Computed properties of ZnHfO3 (Cm)

This crystal was derived from ZnSnO3 (Cm; itself made from Ga2O3 by substitution) by replacing Sn by Hf.

The DFT code relaxed the cell in PBE, with the DFT code's soft PAW datasets, plane waves to 420 eV, Gaussian smearing of 0.1 eV. That geometry also served for the hybrid HSE03 and r2SCAN. A copy was also relaxed with the machine-learned potential SevenNet-l3i5.

Computing times, on virtual CPUs of a shared Intel Xeon (Granite Rapids) server
Method | k-points | One run
PBE | 10×10×5 | 3.1 min on 2 CPUs
r2SCAN | 10×10×5 | 6.4 min on 1 CPU
HSE03 | 5×5×3 | 4.7 min on 2 CPUs
SevenNet-l3i5 | n/a | under 1 s on 1 CPU
One run is the wall time to compute the 10-atom cell from scratch, at fixed geometry with those k-points, plus any analysis of its bands, orbitals and charges, which differs between methods.

A machine-learned potential finds that this structure, once disturbed, distorts and gains at least 143 meV per atom. The HSE03 k-mesh misses a band edge, which was reached by a step of 0.08 eV along the PBE bands. In r2SCAN, the valence edge lies off the points of symmetry and was only roughly located, which at times puts the hole mass 10% or more off.

The crystal is monoclinic (Cm). Its primitive cell in extended XYZ format, in Å:
10
Lattice="7.0181 -1.6139 0.0602 7.0181 1.6139 0.0602 -1.5235 0 5.6198" pbc="T T T"
O 6.781 0 1.219
O 5.776 0 3.617
O 1.275 0 2.974
O 10.787 0 2.565
O 10.519 0 5.531
O 2.082 0 0.461
Zn 3.893 0 4.37
Zn -0.145 0 4.333
Hf 8.912 0 1.823
Hf 12.684 0 1.807

Property | Method and value
Band gap (eV) | PBE gives 2.62, HSE03 gives 4.06, r2SCAN gives 3.18
Formation energy (eV/atom) | PBE gives −2.444, SevenNet-l3i5 gives −2.510
Volume per atom (Å³) | PBE gives 12.76, SevenNet-l3i5 gives 12.67
Harmonic-mean electron mass (m_e) | PBE gives 0.371, r2SCAN gives 0.386
Harmonic-mean hole mass (m_e) | PBE gives 2.87, r2SCAN gives 2.72

In PBE the gap is indirect; the valence edge is mainly O p; the conduction edge is mainly Zn s and O s.

At 0 K, SevenNet-l3i5 finds a vibration that is very soft or unstable.